Orthorhombic SnGe2O6 from first principles

This crystal was built from SiO2 (Ibam) by replacing 33.3% of the Si by Sn in an ordered pattern, then replacing Si by Ge.

r2SCAN: meta-GGA DFT (our DFT code), gave the structure
HSE06: hybrid DFT (our DFT code), relaxed for itself
PBEsol: plane-wave DFT (our DFT code), relaxed for itself

Computing times, on virtual CPUs of a shared AMD EPYC server
Method | k-points | One run
r2SCAN (our DFT code) | 5×5×5 | 2.3 min on 1 CPU
PBEsol (our DFT code) | 5×5×5 | 95 s on 1 CPU
MS0 (VASP) | 5×5×5 | not given
mBJ (VASP) | 5×5×5 | not given
HSE06 (our DFT code) | 4×4×4 | 82 s on 4 CPUs
HISS (our DFT code) | 4×4×4 | 87 s on 4 CPUs
One run is the wall time to compute the 18-atom cell from scratch, at fixed geometry with those k-points, plus any analysis of its bands, orbitals and charges, which differs between methods. Semilocal runs correct the energies, forces and stresses of HSE06 (our DFT code) and HISS (our DFT code) for a coarse k-mesh, and a single run's time leaves them out.

The cell's proportions changed by 35% as it relaxed. The HSE06 k-mesh is coarse, which can put its gap about 0.05 eV off.

data_SnGe2O6
_symmetry_space_group_name_H-M 'Ima2'
_symmetry_Int_Tables_number 46
_cell_length_a 10.142
_cell_length_b 4.111
_cell_length_c 12.534
_cell_angle_alpha 90
_cell_angle_beta 90
_cell_angle_gamma 90
loop_
_atom_site_label
_atom_site_fract_x
_atom_site_fract_y
_atom_site_fract_z
O1 0.25 0.7204 0.0707
O2 0.25 0.2876 0.4534
O3 0.5948 0.2497 0.3243
O4 0.1027 0.239 0.1625
Ge1 0 0 0.2433
Sn1 0.75 0.2025 0.4119
Ge2 0.25 0.1551 0.0971

Sn has 5 O at 1.93 to 2.16 Å; Ge has 4 O at 1.73 to 1.82 Å.

Property | r2SCAN | HSE06 | PBEsol
Band gap (eV) | 2.92 | 4.17 | 2.16
Formation energy (eV/atom) | −1.627 | −1.529 | −1.538
Volume per atom (Å³) | 14.52 | 14.65 | 14.59
Harmonic-mean electron mass (m_e) | 0.342 | n/a | 0.318
Harmonic-mean hole mass (m_e) | 4.35 | n/a | 2.90
Long-wavelength refractive index | n/a | n/a | 1.87

In r2SCAN the gap is indirect; the valence edge is mainly O p; the conduction edge is mainly Sn s, Ge s and O s. The hybrid HISS in our DFT code disagrees on the band gap, giving 5.41 eV.

At 0 K, r2SCAN finds it unstable, with imaginary vibration at the zone centre (down to 90i cm⁻¹).